Relaxed structures: GeHfO4

In GeHfO4, every Ge atom was replaced by C, Ti or Sn. Each began in the structure of GeHfO4, and the atoms and the lattice relaxed within its symmetry.

TiHfO4 (Cmmm), held on the lattice of GeHfO4, relaxed in PBE (VASP):
{"group": "Cmmm", "cell": {"a": 6.564, "b": 6.7, "c": 3.074}, "sites": [["Hf", "2a", 0, 0, 0], ["O", "4h", 0.205, 0, 0.5], ["O", "4i", 0, 0.3115, 0], ["Ti", "2c", 0, 0.5, 0.5]]}
